Computed properties of CdZn2In2O6 (R3m)

The starting structure is that of Zn3In2O6 (R3m), with 1/3 of the Zn replaced by Cd in one ordered arrangement.

Structure relaxed by PBE in a DFT program. Also run on that structure: the hybrid HSE06 and r2SCAN. Relaxed separately: the machine-learned potential SevenNet-0.

Computing times, on virtual CPUs of a shared Intel Xeon (Granite Rapids) server
Method | k-points | One run
PBE | 8×8×8 | 3.2 min on 1 CPU
r2SCAN | 8×8×8 | 1.8 min on 1 CPU
HSE06 | 5×5×5 | 4.8 min on 2 CPUs
SevenNet-0 | n/a | under 1 s on 1 CPU
One run is the wall time to compute the 11-atom cell from scratch, at fixed geometry with those k-points, plus any analysis of its bands, orbitals and charges, which differs between methods.

data_CdZn2In2O6
_symmetry_space_group_name_H-M 'R3m'
_symmetry_Int_Tables_number 160
_cell_length_a 3.493
_cell_length_b 3.493
_cell_length_c 43.67
_cell_angle_alpha 90
_cell_angle_beta 90
_cell_angle_gamma 120
loop_
_atom_site_label
_atom_site_fract_x
_atom_site_fract_y
_atom_site_fract_z
O1 0 0 0.0826
O2 0 0 0.9208
O3 0 0 0.7985
O4 0 0 0.1834
O5 0 0 0.6921
O6 0 0 0.3119
Zn1 0 0 0.7377
Zn2 0 0 0.2671
Cd1 0 0 0.87
In1 0 0 0.0025
In2 0 0 0.1334

Cd has 4 O at 2.20 to 2.22 Å.

Property | Method and value
Band gap (eV) | PBE gives 0.44, HSE06 gives 1.89, r2SCAN gives 0.80
Formation energy (eV/atom) | PBE gives −1.336, SevenNet-0 gives −1.395
Volume per atom (Å³) | PBE gives 13.98, SevenNet-0 gives 14.02
Bulk modulus (GPa) | SevenNet-0 gives 127
Harmonic-mean electron mass (m_e) | PBE gives 0.113, r2SCAN gives 0.161
Harmonic-mean hole mass (m_e) | PBE gives 1.18, r2SCAN gives 1.33

In PBE the gap is direct; the valence edge is mainly O p.

At 0 K, SevenNet-0 finds no imaginary vibration in a supercell of 44 atoms.